Relaxed structures from a DFT study of Hf on Si's site in SiO2 (P3221)

They can include metastable forms and reference structures, such as a clean host or a free molecule. Learned potentials proposed many of the starting structures, and made any amorphous part.

A periodic cell (HfO108Si53, charge -2), relaxed in r2SCAN:
162
Lattice="7.3794 -4.2605 -10.8317 0 8.521 -10.8317 7.3794 4.2605 10.8317" pbc="T T T"
O 7.581 3.143 -17.458
Si 6.422 2.418 -16.426
O 7.559 2.413 -15.208
O 7.692 6.16 -15.121
Si 6.228 6.288 -14.481
Si 11.077 6.294 -14.475
Si 8.701 1.871 -14.279
O 5.846 4.866 -13.842
O 10.537 4.919 -13.826
O 8.274 0.456 -13.616
O 6.245 7.422 -13.318
O 11.187 7.393 -13.287
O 8.901 2.968 -13.096
Si 4.858 4.233 -12.733
Si 7.193 -0.08 -12.558
Si 9.732 4.242 -12.601
O 3.936 5.424 -12.171
O 6.269 1.11 -11.979
O 8.737 5.339 -11.953
O 5.735 3.639 -11.504
O 10.769 3.728 -11.46
O 3.264 7.844 -11.494
O 8.118 7.86 -11.494
O 13.104 7.876 -11.511
O 8.014 -0.712 -11.321
Si 3.775 6.423 -10.908
Si 6.239 2.26 -10.847
Si 8.671 6.498 -10.832
Si 8.674 -2.057 -10.735
O 7.709 2.49 -10.227
O 5.218 6.682 -10.215
O 10.141 6.772 -10.234
O 2.751 5.742 -9.888
O 10.184 1.83 -9.683
O 12.61 6.066 -9.675
O 5.255 1.801 -9.648
O 7.689 6.021 -9.64
O 7.703 -2.59 -9.548
Si 8.717 2.04 -9.051
Si 1.414 6.301 -9.052
Si 3.792 2.032 -9.012
Si 6.215 6.267 -9.022
Si 11.152 6.32 -9.049
Si 6.251 -2.236 -8.927
O 3.2 9.066 -8.511
O 8.206 0.676 -8.363
O 10.628 4.942 -8.393
O 8.201 9.174 -8.365
O 5.722 4.91 -8.306
O 13.069 9.209 -8.244
O 8.747 3.187 -7.916
O 6.29 7.436 -7.911
O 11.151 7.48 -7.935
O 6.32 -1.036 -7.84
O 3.846 3.146 -7.846
Si 7.22 0.14 -7.198
Si 4.735 4.311 -7.175
Si 9.693 4.306 -7.245
Hf 1.79 8.286 -7.236
Si 7.231 8.549 -7.23
Si 12.045 8.579 -7.152
O 8.596 -2.642 -6.782
O 6.239 1.314 -6.664
O 11.071 9.783 -6.653
O 11.217 1.154 -6.647
O 13.595 5.349 -6.596
O 3.771 5.438 -6.564
O 8.742 5.426 -6.589
O 6.303 9.698 -6.589
O 10.607 3.641 -6.096
O 0.808 3.711 -6.073
O 8.129 7.907 -6.051
O 3.193 -0.538 -5.991
O 5.627 3.727 -5.955
O 8.082 -0.295 -5.897
O 12.729 7.957 -5.86
O 3.073 7.852 -5.835
Si 8.639 -1.766 -5.465
Si 11.132 2.256 -5.467
Si 3.7 -1.962 -5.416
Si 1.288 2.328 -5.43
Si 6.177 2.321 -5.396
Si 8.682 6.531 -5.409
Si 3.682 6.48 -5.314
O 5.168 -1.774 -4.784
O 10.113 -1.645 -4.796
O 2.748 2.517 -4.763
O 12.571 2.48 -4.785
O 10.123 6.769 -4.772
O 7.63 2.537 -4.735
O 5.179 6.702 -4.735
O 12.654 5.978 -4.438
O 5.185 1.736 -4.257
O 10.105 1.743 -4.328
O 7.667 6.003 -4.266
O 5.156 10.281 -4.282
O 10.089 10.289 -4.257
O 2.755 5.838 -4.153
Si 11.272 6.236 -3.742
Si 3.732 1.997 -3.594
Si 8.682 2.011 -3.623
Si 13.581 1.997 -3.626
Si 6.216 6.217 -3.607
Si 8.642 10.515 -3.591
O 13.081 0.591 -3.006
O 5.732 4.825 -2.955
O 10.703 4.873 -3.035
O 8.126 9.121 -2.968
O 3.185 0.628 -2.948
O 8.174 0.638 -2.948
O 8.833 3.125 -2.463
O 11.325 7.343 -2.539
O 3.837 3.105 -2.42
O 13.622 3.077 -2.423
O 6.285 7.328 -2.436
O 8.72 11.627 -2.426
Si 9.789 4.279 -1.856
Si 2.29 -0.029 -1.766
Si 7.206 0.007 -1.819
Si 12.162 -0.012 -1.819
Si 4.77 4.257 -1.788
Si 7.202 8.49 -1.798
O 6.304 1.173 -1.169
O 11.266 1.154 -1.152
O 3.864 5.438 -1.168
O 8.845 5.413 -1.198
O 6.232 9.613 -1.175
O 1.361 1.096 -1.081
O 10.716 3.662 -0.673
O 8.155 7.875 -0.651
O 5.702 3.659 -0.614
Si 6.23 2.272 0.017
Si 11.206 2.282 0.004
Si 8.729 6.511 -0.017
Si 3.836 6.566 -0.005
Si 6.258 10.757 -0.019
O 7.736 10.952 0.535
O 2.769 2.539 0.643
O 7.699 2.51 0.644
O 5.299 6.739 0.637
O 10.18 6.764 0.637
O 12.649 2.493 0.694
O 10.163 1.81 1.147
O 7.739 5.957 1.138
O 5.239 1.76 1.166
Si 3.75 1.925 1.805
Si 8.711 2.033 1.809
Si 6.293 6.228 1.808
O 5.741 4.842 2.426
O 8.159 9.138 2.381
O 10.655 4.91 2.477
O 3.862 3.079 2.956
O 8.771 3.163 2.964
O 6.364 7.329 2.972
Si 4.771 4.243 3.575
Si 9.684 4.316 3.626
Si 7.232 8.576 3.572
O 8.735 5.467 4.231
O 5.689 3.667 4.78
Si 6.186 2.275 5.418
O 7.627 2.516 6.098
O 7.665 6.065 6.563

A periodic cell (HfO48Si23), relaxed in HSE06:
72
Lattice="-4.9196 -8.521 0 -9.8392 0 0 0 0 -10.8317" pbc="T T T"
Si -13.434 -6.241 -10.821
Si -6.111 -1.983 -10.807
O -11.942 -5.953 -10.282
O -9.533 -1.956 -10.332
O -6.995 -5.979 -10.186
O -4.664 -1.721 -10.156
O -9.458 -6.678 -9.703
O -7.103 -2.543 -9.657
O -2.194 -2.523 -9.728
O -4.537 -6.709 -9.586
Si -10.95 -6.524 -9.14
Si -8.621 -2.47 -9.111
Si -6.016 -6.444 -8.983
Si -3.618 -2.228 -9.04
O -11.469 -7.957 -8.657
O -9.108 -3.889 -8.525
O -6.521 -7.832 -8.344
O -4.131 -3.581 -8.34
O -10.971 -5.533 -7.853
O -8.76 -1.426 -7.904
O -3.479 -1.093 -7.911
O -5.982 -5.315 -7.826
Si -10.008 -4.377 -7.269
Hf -12.604 -8.519 -7.22
Si -7.451 -8.52 -7.222
Si -5.089 -4.142 -7.173
O -10.9 -3.202 -6.619
O -6.052 -2.983 -6.593
O -8.4 -7.426 -6.533
O -13.676 -7.092 -6.548
O -9.055 -4.94 -6.098
O -1.604 -0.688 -6.097
O -4.196 -4.633 -5.914
O -6.552 -0.565 -5.779
Si -10.935 -2.076 -5.46
Si -8.539 -6.294 -5.402
Si -3.702 -6.054 -5.336
Si -6.031 -1.999 -5.3
O -9.455 -1.813 -4.857
O -12.025 -5.979 -4.786
O -7.116 -6.001 -4.713
O -4.539 -1.845 -4.737
O -9.585 -6.803 -4.287
O -2.074 -2.542 -4.258
O -7.023 -2.573 -4.16
O -4.614 -6.573 -4.117
Si -11.032 -6.54 -3.636
Si -8.514 -2.281 -3.621
Si -3.522 -2.307 -3.584
Si -6.104 -6.444 -3.541
O -11.577 -7.896 -2.969
O -9.093 -3.645 -3.006
O -6.541 -7.87 -2.946
O -4.068 -3.662 -2.904
O -10.906 -5.453 -2.457
O -8.507 -1.135 -2.483
O -3.464 -1.148 -2.462
O -6.083 -5.324 -2.384
Si -9.993 -4.29 -1.839
Si -5.071 -4.231 -1.772
Si -7.582 0 -1.805
Si -2.552 0 -1.804
O -11.007 -3.196 -1.23
O -5.985 -3.068 -1.156
O -13.427 -7.386 -1.129
O -8.385 -7.371 -1.149
O -8.993 -4.86 -0.705
O -1.625 -0.651 -0.66
O -4.173 -4.877 -0.603
O -6.66 -0.626 -0.64
Si -11.025 -2.079 -0.071
Si -8.444 -6.214 -0.025

A periodic cell (HfO48Si23, charge -1, net moment 1 μB), relaxed in HSE06:
72
Lattice="-4.9196 -8.521 0 -9.8392 0 0 0 0 -10.8317" pbc="T T T"
Si -13.432 -6.268 -10.802
Si -6.083 -1.943 -10.771
O -9.51 -2.076 -10.444
O -11.954 -6.089 -10.211
O -7.051 -5.941 -10.179
O -4.606 -1.716 -10.174
O -9.484 -6.66 -9.677
O -2.17 -2.551 -9.718
O -4.617 -6.706 -9.635
O -7.081 -2.518 -9.644
Si -8.616 -2.399 -9.14
Si -10.984 -6.686 -9.025
Si -6.067 -6.431 -8.993
Si -3.598 -2.237 -9.033
O -11.145 -8.253 -8.699
O -9.044 -3.795 -8.452
O -6.562 -7.823 -8.358
O -4.141 -3.587 -8.353
O -8.845 -1.211 -8.117
O -3.45 -1.121 -7.892
O -10.863 -5.571 -7.821
O -6.007 -5.308 -7.833
Hf -12.57 -8.402 -7.297
Si -9.955 -4.381 -7.254
Si -5.084 -4.16 -7.175
Si -2.524 -0.004 -7.211
O -10.888 -3.225 -6.609
O -6.017 -2.991 -6.569
O -8.366 -7.419 -6.505
O -13.9 -7.33 -6.289
O -8.997 -4.916 -6.062
O -1.617 -0.709 -6.084
O -4.175 -4.723 -5.965
O -6.475 -0.491 -5.805
Si -10.938 -2.095 -5.46
Si -8.507 -6.285 -5.38
Si -3.746 -6.138 -5.304
Si -6.015 -1.932 -5.331
O -12.028 -6.049 -4.844
O -9.468 -1.841 -4.846
O -7.092 -6.001 -4.664
O -4.52 -1.829 -4.743
O -9.563 -6.799 -4.278
O -2.079 -2.567 -4.256
O -7.009 -2.512 -4.181
O -4.58 -6.428 -3.951
Si -11.036 -6.551 -3.678
Si -8.499 -2.266 -3.627
Si -3.522 -2.3 -3.585
Si -6.097 -6.395 -3.459
O -11.555 -7.888 -2.954
O -9.054 -3.629 -2.98
O -6.514 -7.836 -2.88
O -4.091 -3.635 -2.888
O -10.934 -5.417 -2.541
O -8.505 -1.114 -2.495
O -3.443 -1.129 -2.477
O -6.131 -5.277 -2.3
Si -10.019 -4.287 -1.871
Si -12.495 -8.513 -1.805
Si -7.469 -8.514 -1.775
Si -5.057 -4.215 -1.73
O -11.069 -3.208 -1.285
O -13.44 -7.396 -1.132
O -8.4 -7.386 -1.121
O -5.951 -3.046 -1.106
O -9.061 -4.887 -0.726
O -4.109 -4.88 -0.61
O -1.634 -0.675 -0.639
O -6.647 -0.617 -0.649
Si -11.032 -2.122 -0.094
Si -8.504 -6.216 -0.002

A periodic cell (HfO48Si23, charge -2), relaxed in HSE06:
72
Lattice="-4.9196 -8.521 0 -9.8392 0 0 0 0 -10.8317" pbc="T T T"
Si -8.518 -6.39 -10.813
O -9.448 -1.83 -10.274
O -7.066 -6.1 -10.176
O -11.938 -5.993 -10.233
O -4.551 -1.833 -10.222
O -7.043 -2.749 -9.955
O -9.513 -6.914 -9.68
O -4.59 -6.715 -9.671
O -2.092 -2.502 -9.667
Si -10.982 -6.616 -9.051
Si -8.366 -2.236 -9.067
Si -6.03 -6.461 -8.99
Si -3.542 -2.223 -9.034
O -11.594 -7.966 -8.534
O -8.999 -3.653 -8.46
O -6.494 -7.809 -8.253
O -4.057 -3.56 -8.304
O -3.502 -1.016 -7.983
O -10.818 -5.461 -7.932
O -5.974 -5.26 -7.915
Si -9.968 -4.233 -7.311
Si -7.541 -8.447 -7.187
Si -5.084 -4.122 -7.197
Hf -8 -0.279 -7.227
O -13.568 -6.962 -6.8
O -8.527 -7.276 -6.675
O -9.594 -1.204 -6.685
O -10.991 -3.206 -6.641
O -6.06 -2.967 -6.645
O -9.039 -4.808 -6.09
O -4.28 -4.641 -5.899
O -1.955 -0.57 -5.9
O -6.727 -0.63 -5.778
Si -10.767 -1.877 -5.645
Si -8.595 -6.213 -5.468
Si -3.705 -6.096 -5.48
Si -6.115 -2.022 -5.314
O -12.085 -5.986 -4.795
O -7.155 -6.046 -4.764
O -4.648 -1.84 -4.706
O -2.083 -2.541 -4.495
O -9.651 -1.844 -4.413
O -9.625 -6.739 -4.341
O -4.658 -6.739 -4.334
O -7.093 -2.704 -4.221
Si -11.069 -6.514 -3.671
Si -6.085 -6.501 -3.651
Si -3.441 -2.333 -3.745
Si -8.503 -2.386 -3.494
O -11.554 -7.891 -2.991
O -3.901 -3.732 -3.04
O -6.522 -7.863 -2.933
O -8.931 -3.79 -2.825
O -10.952 -5.433 -2.478
O -5.946 -5.345 -2.536
O -3.386 -1.22 -2.546
O -8.302 -1.28 -2.328
Si -4.921 -4.264 -1.923
Si -9.988 -4.362 -1.766
Si -2.526 -0.073 -1.84
Si -7.449 -0.048 -1.774
O -5.783 -3.039 -1.36
O -8.408 -7.49 -1.162
O -10.92 -3.207 -1.15
O -13.338 -7.467 -1.103
O -4.092 -4.941 -0.713
O -1.599 -0.688 -0.676
O -6.433 -0.61 -0.657
O -9.114 -5.039 -0.602
Si -5.981 -2.058 -0.094
Si -13.395 -6.284 -0.004
Si -10.912 -2.061 -0.009

A periodic cell (HfO48Si23, charge +1, net moment 1 μB), relaxed in HSE06:
72
Lattice="-4.9196 -8.521 0 -9.8392 0 0 0 0 -10.8317" pbc="T T T"
Si -8.479 -6.349 -10.818
Si -6.119 -1.983 -10.782
O -11.894 -5.809 -10.293
O -9.492 -1.995 -10.31
O -4.642 -1.755 -10.187
O -7.022 -6.184 -10.103
O -2.16 -2.601 -9.81
O -9.522 -6.831 -9.694
O -7.07 -2.538 -9.595
O -4.415 -6.713 -9.543
Si -10.995 -6.53 -9.132
Si -8.595 -2.549 -9.078
Si -3.534 -2.174 -9.103
Si -5.952 -6.389 -8.966
O -11.789 -7.871 -8.735
O -9.078 -3.974 -8.515
O -4.003 -3.433 -8.224
O -3.277 -0.892 -8.162
O -6.064 -7.815 -8.144
Hf -13.518 -8.145 -7.935
O -5.874 -5.204 -7.911
O -8.807 -1.515 -7.861
O -10.948 -5.588 -7.821
Si -10.001 -4.414 -7.251
Si -7.304 -8.488 -7.228
Si -5.007 -4.063 -7.148
O -8.213 -7.306 -6.665
O -10.912 -3.233 -6.643
O -6.045 -2.958 -6.606
O -13.645 -7.171 -6.331
O -9.052 -4.928 -6.055
O -1.645 -0.753 -6.061
O -6.67 -0.514 -6.135
O -4.176 -4.654 -5.901
Si -8.496 -6.297 -5.431
Si -11.028 -2.172 -5.433
Si -6.106 -1.905 -5.393
Si -3.666 -6.03 -5.216
O -4.649 -1.695 -4.756
O -7.105 -5.993 -4.686
O -11.991 -5.908 -4.693
O -9.628 -1.896 -4.709
O -9.574 -6.932 -4.413
O -2.263 -2.665 -4.34
O -7.11 -2.345 -4.237
O -4.601 -6.481 -3.991
Si -10.958 -6.593 -3.655
Si -8.569 -2.257 -3.562
Si -3.66 -2.305 -3.627
Si -6.125 -6.453 -3.492
O -11.57 -7.946 -3.018
O -6.554 -7.91 -2.972
O -4.274 -3.642 -2.959
O -8.907 -3.689 -2.919
O -3.469 -1.204 -2.468
O -10.701 -5.57 -2.444
O -8.553 -1.111 -2.421
O -6.183 -5.381 -2.288
Si -9.856 -4.367 -1.81
Si -5.183 -4.234 -1.764
Si -2.535 -0.07 -1.825
Si -7.557 -0.003 -1.809
O -10.907 -3.27 -1.27
O -8.376 -7.468 -1.13
O -13.348 -7.337 -1.122
O -6.086 -3.087 -1.118
O -1.566 -0.719 -0.709
O -8.932 -4.938 -0.609
O -4.236 -4.854 -0.594
O -6.648 -0.62 -0.627
Si -10.961 -2.149 -0.121
Si -13.344 -6.157 -0.042

A periodic cell (HfO48Si23, charge +2), relaxed in HSE06:
72
Lattice="-4.9196 -8.521 0 -9.8392 0 0 0 0 -10.8317" pbc="T T T"
Si -6.026 -1.965 -10.828
Si -10.811 -1.991 -10.663
O -11.893 -5.69 -10.288
O -7.037 -6.33 -10.167
O -4.542 -1.774 -10.25
O -9.568 -6.863 -9.706
O -9.46 -1.575 -9.672
O -4.417 -6.71 -9.626
O -6.954 -2.489 -9.58
O -2.07 -2.488 -9.61
Si -11.015 -6.46 -9.15
Si -5.95 -6.432 -9.054
Si -3.529 -2.114 -9.046
Si -8.363 -2.539 -8.891
O -11.895 -7.766 -8.792
O -8.995 -3.912 -8.445
O -6.066 -7.833 -8.18
O -4.05 -3.349 -8.169
O -3.38 -0.794 -8.131
Hf -13.6 -8.163 -8.049
O -5.848 -5.233 -8.037
O -10.897 -5.54 -7.825
O -8.244 -1.618 -7.381
Si -7.343 -8.421 -7.226
Si -9.972 -4.384 -7.203
Si -5 -4.163 -7.174
O -7.056 -0.991 -6.779
O -10.82 -3.128 -6.673
O -8.213 -7.228 -6.635
O -13.579 -7.205 -6.455
O -6.174 -3.291 -6.531
O -1.628 -0.692 -6.102
O -9.037 -4.867 -5.997
O -4.133 -4.756 -5.969
Si -6.345 -2.046 -5.563
Si -8.46 -6.233 -5.372
Si -1.323 -2.136 -5.443
Si -3.629 -6.11 -5.261
O -4.961 -1.58 -4.875
O -11.966 -5.951 -4.721
O -7.043 -5.982 -4.67
O -2.598 -2.672 -4.644
O -7.397 -2.284 -4.426
O -9.951 -1.871 -4.445
O -9.523 -6.806 -4.305
O -4.571 -6.608 -4.06
Si -3.887 -2.239 -3.794
Si -10.935 -6.479 -3.59
Si -6.076 -6.514 -3.495
Si -8.702 -2.199 -3.507
O -4.489 -3.572 -3.11
O -6.54 -7.955 -2.961
O -11.476 -7.861 -2.952
O -8.878 -3.643 -2.841
O -3.443 -1.256 -2.594
O -10.806 -5.356 -2.423
O -8.504 -1.052 -2.393
O -6.115 -5.464 -2.272
Si -12.412 -8.474 -1.798
Si -5.203 -4.227 -1.818
Si -2.514 -0.17 -1.847
Si -9.776 -4.335 -1.71
O -8.438 -7.666 -1.118
O -13.288 -7.291 -1.126
O -6.11 -3.11 -1.11
O -10.474 -3.174 -0.836
O -8.824 -5.097 -0.676
O -4.164 -4.777 -0.685
O -1.511 -0.744 -0.685
O -6.597 -0.603 -0.616
Si -13.314 -6.085 -0.086
Si -8.496 -6.508 -0.02

A periodic cell (HfO48Si23), relaxed in DD-RSH-CAM:
72
Lattice="-4.9196 -8.521 0 -9.8392 0 0 0 0 -10.8317" pbc="T T T"
Si -13.446 -6.263 -10.829
Si -6.125 -1.999 -10.807
O -11.993 -5.954 -10.254
O -9.599 -1.993 -10.283
O -7.043 -5.995 -10.138
O -4.728 -1.721 -10.101
O -9.513 -6.643 -9.755
O -2.269 -2.509 -9.789
O -7.156 -2.529 -9.707
O -4.582 -6.695 -9.632
Si -10.969 -6.491 -9.151
Si -8.636 -2.461 -9.109
Si -6.019 -6.42 -8.983
Si -3.636 -2.19 -9.044
O -11.467 -7.9 -8.635
O -9.089 -3.857 -8.49
O -6.501 -7.767 -8.285
O -4.116 -3.502 -8.29
O -3.427 -1.035 -7.977
O -10.948 -5.49 -7.895
O -5.92 -5.278 -7.871
O -8.728 -1.405 -7.932
Si -9.979 -4.388 -7.27
Si -5.061 -4.131 -7.173
Hf -7.662 -0.008 -7.221
Si -2.494 0 -7.222
O -10.838 -3.24 -6.573
O -8.347 -7.484 -6.468
O -13.644 -7.111 -6.516
O -6.029 -3.027 -6.55
O -9.039 -5.02 -6.15
O -1.583 -0.753 -6.156
O -4.175 -4.664 -5.95
O -6.551 -0.618 -5.801
Si -10.938 -2.1 -5.46
Si -8.557 -6.332 -5.397
Si -3.718 -6.06 -5.334
Si -6.052 -2.029 -5.29
O -9.502 -1.827 -4.81
O -12.078 -5.995 -4.736
O -7.19 -6.014 -4.652
O -4.595 -1.878 -4.686
O -9.649 -6.802 -4.342
O -2.124 -2.526 -4.306
O -4.681 -6.536 -4.164
O -7.073 -2.57 -4.188
Si -11.046 -6.523 -3.635
Si -8.527 -2.259 -3.613
Si -3.529 -2.286 -3.588
Si -6.129 -6.407 -3.534
O -11.565 -7.845 -2.924
O -6.524 -7.803 -2.888
O -9.084 -3.583 -2.946
O -4.045 -3.606 -2.857
O -10.856 -5.421 -2.51
O -8.467 -1.093 -2.525
O -3.413 -1.104 -2.522
O -6.057 -5.267 -2.428
Si -9.967 -4.296 -1.836
Si -5.045 -4.225 -1.776
Si -7.557 -0.001 -1.805
Si -2.52 0 -1.804
O -10.98 -3.254 -1.187
O -13.386 -7.428 -1.087
O -8.332 -7.416 -1.09
O -5.933 -3.1 -1.103
O -8.969 -4.916 -0.753
O -4.164 -4.939 -0.665
O -6.647 -0.678 -0.686
O -1.608 -0.719 -0.719
Si -11.049 -2.116 -0.077
Si -8.449 -6.234 -0.023

A periodic cell (HfO48Si23, charge -1, net moment 1 μB), relaxed in DD-RSH-CAM:
72
Lattice="-4.9196 -8.521 0 -9.8392 0 0 0 0 -10.8317" pbc="T T T"
Si -13.429 -6.281 -10.808
Si -6.104 -1.953 -10.752
O -9.571 -2.151 -10.441
O -11.995 -6.045 -10.171
O -7.054 -5.963 -10.175
O -4.683 -1.705 -10.085
O -9.492 -6.619 -9.754
O -2.244 -2.546 -9.786
O -4.629 -6.699 -9.673
O -7.145 -2.461 -9.662
Si -10.938 -6.594 -9.083
Si -8.66 -2.35 -9.145
Si -6.049 -6.41 -9.011
Si -3.608 -2.204 -9.026
O -11.264 -8.065 -8.636
O -9.045 -3.72 -8.408
O -6.534 -7.752 -8.317
O -4.098 -3.516 -8.278
O -8.907 -1.118 -8.218
O -3.389 -1.052 -7.963
O -10.842 -5.513 -7.89
O -5.95 -5.257 -7.914
Si -9.93 -4.379 -7.256
Hf -12.622 -8.442 -7.214
Si -5.052 -4.164 -7.175
Si -2.466 -0.002 -7.219
O -10.836 -3.279 -6.537
O -5.977 -3.035 -6.53
O -8.278 -7.469 -6.444
O -1.589 -0.787 -6.153
O -13.95 -7.471 -6.11
O -8.973 -4.998 -6.135
O -4.18 -4.829 -6.018
O -6.443 -0.526 -5.8
Si -8.509 -6.319 -5.383
Si -10.94 -2.119 -5.448
Si -3.784 -6.195 -5.273
Si -6.027 -1.96 -5.329
O -12.084 -6.097 -4.809
O -9.511 -1.838 -4.798
O -4.564 -1.887 -4.704
O -7.16 -5.997 -4.593
O -9.618 -6.809 -4.355
O -2.119 -2.558 -4.288
O -7.057 -2.514 -4.219
O -4.633 -6.321 -3.924
Si -11.044 -6.559 -3.697
Si -3.53 -2.296 -3.585
Si -8.507 -2.241 -3.626
Si -6.128 -6.34 -3.429
O -9.073 -3.565 -2.954
O -11.532 -7.857 -2.92
O -6.494 -7.771 -2.833
O -4.086 -3.586 -2.83
O -10.87 -5.416 -2.603
O -8.45 -1.088 -2.521
O -3.4 -1.092 -2.542
O -6.147 -5.217 -2.298
Si -9.994 -4.307 -1.893
Si -12.455 -8.517 -1.804
Si -2.512 -0.008 -1.794
Si -5.049 -4.209 -1.717
O -11.061 -3.303 -1.255
O -13.368 -7.423 -1.092
O -8.345 -7.443 -1.08
O -5.904 -3.072 -1.029
O -9.01 -4.946 -0.813
O -4.115 -4.939 -0.654
O -1.615 -0.762 -0.719
O -6.622 -0.657 -0.681
Si -11.061 -2.183 -0.121
Si -8.465 -6.231 -0.044

A periodic cell (HfO48Si23, charge -2), relaxed in DD-RSH-CAM:
72
Lattice="-4.9196 -8.521 0 -9.8392 0 0 0 0 -10.8317" pbc="T T T"
Si -8.53 -6.427 -10.803
O -11.992 -5.995 -10.197
O -9.519 -1.855 -10.228
O -4.636 -1.841 -10.152
O -7.127 -6.12 -10.107
O -7.117 -2.727 -10.016
O -9.579 -6.902 -9.726
O -4.639 -6.691 -9.722
O -2.17 -2.491 -9.732
Si -11.004 -6.584 -9.053
Si -8.392 -2.235 -9.09
Si -6.031 -6.434 -8.987
Si -3.565 -2.186 -9.033
O -11.605 -7.902 -8.492
O -8.986 -3.626 -8.446
O -6.454 -7.746 -8.201
O -4.039 -3.477 -8.236
O -3.441 -0.95 -8.053
O -10.788 -5.426 -7.973
O -5.906 -5.22 -7.961
Si -9.934 -4.239 -7.32
Si -7.5 -8.438 -7.198
Si -5.056 -4.111 -7.189
Hf -7.987 -0.289 -7.221
O -13.557 -7.002 -6.748
O -8.482 -7.314 -6.634
O -10.919 -3.226 -6.616
O -6.04 -3.011 -6.598
O -9.541 -1.233 -6.621
O -9.014 -4.864 -6.147
O -1.916 -0.612 -5.966
O -4.268 -4.68 -5.928
O -6.699 -0.674 -5.812
Si -10.75 -1.894 -5.646
Si -8.611 -6.237 -5.474
Si -3.734 -6.115 -5.466
Si -6.128 -2.048 -5.307
O -7.227 -6.06 -4.704
O -12.158 -6.005 -4.735
O -4.693 -1.882 -4.663
O -2.132 -2.523 -4.554
O -9.695 -6.723 -4.409
O -4.733 -6.721 -4.371
O -9.703 -1.89 -4.373
O -7.143 -2.679 -4.245
Si -3.443 -2.314 -3.758
Si -11.084 -6.49 -3.674
Si -6.113 -6.464 -3.643
Si -8.517 -2.359 -3.49
O -3.867 -3.677 -2.997
O -11.534 -7.832 -2.942
O -6.516 -7.786 -2.868
O -8.907 -3.722 -2.76
O -5.91 -5.281 -2.595
O -3.341 -1.174 -2.611
O -10.893 -5.395 -2.533
O -8.28 -1.219 -2.39
Si -4.886 -4.257 -1.931
Si -9.949 -4.372 -1.765
Si -2.498 -0.078 -1.844
Si -7.426 -0.041 -1.779
O -5.732 -3.075 -1.306
O -8.363 -7.557 -1.09
O -13.294 -7.502 -1.058
O -10.884 -3.278 -1.094
O -4.077 -5.002 -0.774
O -9.08 -5.114 -0.663
O -1.576 -0.764 -0.744
O -6.427 -0.662 -0.708
Si -6.004 -2.076 -0.097
Si -13.407 -6.302 -0.011
Si -10.939 -2.1 -0.018

A periodic cell (HfO48Si23, charge +1, net moment 1 μB), relaxed in DD-RSH-CAM:
72
Lattice="-4.9196 -8.521 0 -9.8392 0 0 0 0 -10.8317" pbc="T T T"
Si -8.475 -6.377 -10.804
Si -6.132 -1.99 -10.77
O -11.936 -5.802 -10.288
O -9.568 -2.023 -10.267
O -4.708 -1.737 -10.107
O -7.061 -6.207 -10.035
O -2.243 -2.596 -9.876
O -9.573 -6.8 -9.735
O -4.443 -6.716 -9.574
O -7.134 -2.513 -9.639
Si -11.017 -6.492 -9.154
Si -8.623 -2.531 -9.082
Si -3.547 -2.133 -9.1
Si -5.941 -6.371 -8.962
O -11.814 -7.803 -8.74
O -9.07 -3.931 -8.481
O -3.989 -3.334 -8.158
O -3.192 -0.846 -8.225
O -6.041 -7.754 -8.096
O -5.798 -5.162 -7.969
Hf -13.531 -8.099 -7.942
O -10.928 -5.548 -7.872
O -8.8 -1.468 -7.91
Si -9.977 -4.428 -7.253
Si -7.257 -8.494 -7.234
Si -4.973 -4.054 -7.149
O -8.17 -7.374 -6.607
O -10.848 -3.274 -6.588
O -6.02 -3.014 -6.557
O -13.607 -7.196 -6.301
O -6.654 -0.58 -6.165
O -9.038 -5.012 -6.113
O -1.596 -0.812 -6.131
O -4.148 -4.699 -5.953
Si -8.518 -6.345 -5.431
Si -11.033 -2.193 -5.432
Si -6.129 -1.945 -5.389
Si -3.681 -6.043 -5.22
O -4.715 -1.728 -4.708
O -7.185 -6.021 -4.631
O -12.046 -5.928 -4.638
O -9.692 -1.914 -4.637
O -9.641 -6.938 -4.468
O -2.325 -2.634 -4.403
O -7.178 -2.34 -4.287
O -4.67 -6.444 -4.048
Si -10.967 -6.578 -3.655
Si -3.671 -2.281 -3.63
Si -8.584 -2.236 -3.551
Si -6.152 -6.415 -3.488
O -11.549 -7.894 -2.962
O -6.536 -7.842 -2.907
O -8.887 -3.628 -2.852
O -4.248 -3.588 -2.912
O -10.63 -5.538 -2.506
O -3.426 -1.155 -2.532
O -8.509 -1.072 -2.46
O -6.162 -5.314 -2.336
Si -9.815 -4.379 -1.803
Si -5.156 -4.224 -1.764
Si -2.504 -0.073 -1.823
Si -7.532 -0.001 -1.803
O -10.873 -3.342 -1.216
O -8.321 -7.522 -1.058
O -13.312 -7.376 -1.081
O -6.019 -3.107 -1.059
O -1.551 -0.798 -0.773
O -6.643 -0.665 -0.658
O -8.895 -5.002 -0.65
O -4.239 -4.918 -0.641
Si -10.99 -2.194 -0.127
Si -13.355 -6.182 -0.046
